Crystal record: Na2CaSbH (P4/mmm)

The starting structure is a calculated one from the Alexandria database (agm001618758).

VASP relaxed the cell in r2SCAN, with PBE PAW potentials (H, Na_pv, Ca_sv, Sb), a 520 eV cutoff, Gaussian smearing of 0.1 eV. That geometry also served for the hybrid HSE06 (VASP) and RPA@r2SCAN (VASP). A copy was also relaxed with PBEsol (Quantum ESPRESSO).

Computing times, on virtual CPUs of a shared Intel Xeon server
Method | k-points | One run
r2SCAN (VASP) | 8×8×8 | not given
r2SCAN (GPAW) | 8×8×8 | 2.1 min on 4 CPUs
PBEsol (Quantum ESPRESSO) | 8×8×8 | not given
SCAN (VASP) | 8×8×8 | not given
HSE06 (VASP) | 8×8×8 | not given
RPA@r2SCAN (VASP) | n/a | not given
One run is the wall time to compute the 5-atom cell from scratch, at fixed geometry with those k-points, plus any analysis of its bands, orbitals and charges, which differs between methods. HSE06 (VASP) takes its exact exchange from every second k-point along each axis. The RPA's time for a cell covers about twenty starts of its program, on the primitive cell and several k-meshes, which count as one run.

Spin-orbit coupling is left out of the properties listed below, though the crystal holds Sb. The RPA's numerical error is about 5 meV per atom in a crystal with a clear gap and 15 in one without, or at times three times that, so it doesn't resolve smaller differences.

The crystal is tetragonal, P4/mmm (No. 123), with a = 4.644 Å, c = 5.019 Å. Its sites are H 1b (0, 0, 1/2); Na 2e (0, 1/2, 1/2); Ca 1a (0, 0, 0); Sb 1c (1/2, 1/2, 0). Na has 2 H at 2.32 and 4 Sb at 3.42 Å; Ca has 2 H at 2.51 and 4 Sb at 3.28 Å.

At 0 K, vdW-DF2 in the program VASP finds no imaginary vibration at the zone centre.

Band gap (eV): r2SCAN gives 0.92, HSE06 gives 1.08, PBEsol gives 0.48
Formation energy (eV/atom): r2SCAN gives −0.709, PBEsol gives −0.583, RPA@r2SCAN gives −0.690
Volume per atom (Å³): r2SCAN gives 21.65, PBEsol gives 21.15
Harmonic-mean electron mass (m_e): r2SCAN gives 0.385, PBEsol gives 0.362

In r2SCAN the gap is indirect; the valence edge is mainly Sb p; the conduction edge is mainly Ca d and Na s.